Orthorhombic Ag2CuMg from first principles

This crystal was derived from Ag2CuIn (Pmm2) by replacing In by Mg.

Method
PBEsol: plane-wave DFT, gave the structure
HSE06: hybrid DFT, relaxed for itself

Computing times, on virtual CPUs of a shared AMD EPYC server
Method | k-points | One run
PBEsol | 11×10×6 | 45 s on 1 CPU
r2SCAN | 11×10×6 | 40 s on 1 CPU
HSE03 | 9×8×5 | 1.7 min on 2 CPUs
HSE06 | 9×8×5 | 1.9 min on 2 CPUs
One run is the wall time to compute the 4-atom cell from scratch, at fixed geometry with those k-points, plus any analysis of its bands, orbitals and charges, which differs between methods.

The plasma energy is the unscreened one, from the bands' slopes on the Fermi surface, which was sampled on a fine grid of its own, and not on the k-mesh. It is not the plasmon's energy, which is shifted by transitions between bands. Among metals that have been measured, Drude fits to optical data mostly come within 10% of such values for simple and noble metals. They are up to about 40% lower for transition metals and their compounds, and lower still for strongly correlated ones. The mean over directions is a root mean square. The product ρλ of resistivity and mean free path follows from the Fermi surface alone, which was sampled on a fine grid of its own, and not on the k-mesh. It assumes one mean free path λ for all electrons, and gives neither ρ nor λ by itself. The smaller it is, the less resistivity a thin film's or wire's surfaces add. As a guide to real films it is rough: among metals that have been measured, fits to resistivity against thickness match it for some, and are larger for most, at times tenfold. The mean over directions is a harmonic one. HSE06 tends to make a metal's bands too wide and its moments too large, so a GGA is often nearer to measurement.

Properties
Property | PBEsol | HSE06
Formation energy (eV/atom) | −0.053 | −0.065
Volume per atom (Å³) | 15.77 | 16.61
Drude plasma energy (mean over directions), in eV | 7.91 | n/a
Resistivity times mean free path, ρλ (mean over directions), in 10⁻¹⁶ Ω m² | 9.20 | n/a

It has no band gap in PBEsol. It has none in HSE03 or HSE06 either. The machine-learned potential MACE-MPA-0 has no result, as it relaxes the crystal to another structure.

Stability
At 0 K, PBEsol finds an imaginary vibration in a supercell of 128 atoms, which may only come from too few k-points, though r2SCAN in a DFT program finds no imaginary vibration at the zone centre.

Structure
The crystal is orthorhombic, Pmm2 (No. 25), with a = 2.969 Å, b = 3.664 Å, c = 5.800 Å. Its sites are Cu 1a (0, 0, 0.483); Ag 1a (0, 0, 0.988), 1d (1/2, 1/2, 0.258); Mg 1d (1/2, 1/2, 0.729).